Relaxed structures: PbSi5C6

The amount of N in PbSi5C6 was varied, by putting it in place of one C atom (site 6 of 6) in cells of 48 and 12 atoms. In each cell the atoms and the lattice relaxed.

N substituting for C (site 6 of 6) in PbSi5C6 (P3m1), 4.17% N, relaxed in PBEsol (Quantum ESPRESSO):
{"group": "P3m1", "cell": {"a": 6.299, "c": 16.025}, "sites": [["C", "1a", 0, 0, 0.7058], ["C", "1b", "1/3", "2/3", 0.3941], ["C", "1b", "1/3", "2/3", 0.8616], ["C", "1c", "2/3", "1/3", 0.2338], ["C", "1c", "2/3", "1/3", 0.5479], ["C", "3d", 0.0008, 0.5004, 0.7038], ["C", "3d", 0.0008, 0.5004, 0.0183], ["C", "3d", 0.1661, 0.3322, 0.5482], ["C", "3d", 0.1685, 0.337, 0.2394], ["C", "3d", 0.3343, 0.1672, 0.39], ["C", "3d", 0.3384, 0.1692, 0.8596], ["N", "1a", 0, 0, 0.9907], ["Pb", "1a", 0, 0, 0.1651], ["Pb", "3d", 0.0028, 0.5014, 0.1648], ["Si", "1a", 0, 0, 0.8247], ["Si", "1b", "1/3", "2/3", 0.5107], ["Si", "1b", "1/3", "2/3", 0.9811], ["Si", "1c", "2/3", "1/3", 0.3506], ["Si", "1c", "2/3", "1/3", 0.6657], ["Si", "3d", 0.166, 0.3319, 0.6659], ["Si", "3d", 0.1687, 0.3374, 0.3534], ["Si", "3d", 0.3301, 0.165, 0.9774], ["Si", "3d", 0.3338, 0.1669, 0.5089], ["Si", "3d", 0.5004, 0.0009, 0.8213]]}

N substituting for C (site 6 of 6) in PbSi5C6 (P3m1), 16.7% N, relaxed in PBEsol (Quantum ESPRESSO):
12
Lattice="1.5387 0 2.6652 -3.0775 0 0 0 -17.9738 0" pbc="T T T"
Si 0 -16.912 0
C 0 -15.031 0
Si 0 -9.36 0
C 0 -7.472 0
N -1.539 -17.395 0.888
Si -1.539 -14.395 0.888
C -1.539 -12.515 0.888
Pb -1.539 -3.472 0.888
Si 0 -11.88 1.777
C 0 -9.999 1.777
Si 0 -6.828 1.777
C 0 -4.984 1.777
